Relaxed structures: Zr3NbC4

One point defect at a time was put into Zr3NbC4: C vacancy (next to 3 Nb and 3 Zr); Nb-on-Zr antisite (site 2 of 2). The perfect cell has 32 atoms. Its lattice was held, and the atoms relaxed.

Zr3NbC4 (R-3m), relaxed in PBEsol (VASP):
{"group": "R-3m", "cell": {"a": 3.26, "c": 31.982}, "sites": [["C", "6c", 0, 0, 0.1241], ["C", "6c", 0, 0, 0.3722], ["Nb", "3a", 0, 0, 0], ["Zr", "3b", 0, 0, 0.5], ["Zr", "6c", 0, 0, 0.2513]]}

A neutral C vacancy (next to 3 Nb and 3 Zr) in Zr3NbC4 (R-3m), 32-atom cell, relaxed in PBEsol (VASP):
{"group": "R3m", "cell": {"a": 6.519, "c": 31.982}, "sites": [["C", "3a", 0, 0, 0.3775], ["C", "3a", 0, 0, 0.6243], ["C", "3a", 0, 0, 0.872], ["C", "9b", 0.0002, 0.5001, 0.1276], ["C", "9b", 0.0028, 0.5014, 0.8716], ["C", "9b", 0.167, 0.3339, 0.9576], ["C", "9b", 0.1676, 0.3353, 0.7096], ["Nb", "3a", 0, 0, 0.4993], ["Nb", "9b", 0.0162, 0.5081, 0.5015], ["Zr", "3a", 0, 0, 0.0004], ["Zr", "3a", 0, 0, 0.2479], ["Zr", "3a", 0, 0, 0.7513], ["Zr", "9b", 0.0013, 0.5007, 0.2491], ["Zr", "9b", 0.1674, 0.3347, 0.3327], ["Zr", "9b", 0.1703, 0.3406, 0.0836]]}

A neutral Nb-on-Zr antisite (site 2 of 2) in Zr3NbC4 (R-3m), 32-atom cell, relaxed in PBEsol (VASP):
{"group": "R-3m", "cell": {"a": 6.519, "c": 31.982}, "sites": [["C", "6c", 0, 0, 0.1276], ["C", "6c", 0, 0, 0.3757], ["C", "18h", 0.0006, 0.5003, 0.8725], ["C", "18h", 0.0066, 0.5033, 0.6252], ["Nb", "3a", 0, 0, 0], ["Nb", "3b", 0, 0, 0.5], ["Nb", "9d", 0, 0.5, 0.5], ["Zr", "6c", 0, 0, 0.2491], ["Zr", "9e", 0, 0.5, 0], ["Zr", "18h", 0.0005, 0.5003, 0.7512]]}
